Relaxed structures: ZnO

One point defect at a time was put into ZnO: O vacancy; Zn vacancy; Li interstitial. The perfect cell has 32 atoms. Its lattice was held, and the atoms relaxed.

A neutral O vacancy in ZnO (F-43m), 32-atom cell, relaxed in PBE (VASP):
{"group": "I-43m", "cell": {"a": 9.258}, "sites": [["O", "6b", 0, 0, 0.5], ["O", "24g", 0.0015, 0.2468, 0.2468], ["Zn", "8c", 0.1134, 0.1134, 0.1134], ["Zn", "24g", 0.125, 0.3738, 0.3738]]}

A neutral Li interstitial in ZnO (F-43m), 32-atom cell, relaxed in PBE (VASP):
{"group": "I-43m", "cell": {"a": 9.258}, "sites": [["Li", "2a", 0, 0, 0], ["O", "8c", 0.1189, 0.1189, 0.1189], ["O", "24g", 0.1232, 0.372, 0.372], ["Zn", "8c", 0.2463, 0.2463, 0.2463], ["Zn", "12d", 0, 0.25, 0.5], ["Zn", "12e", 0, 0, 0.2658]]}
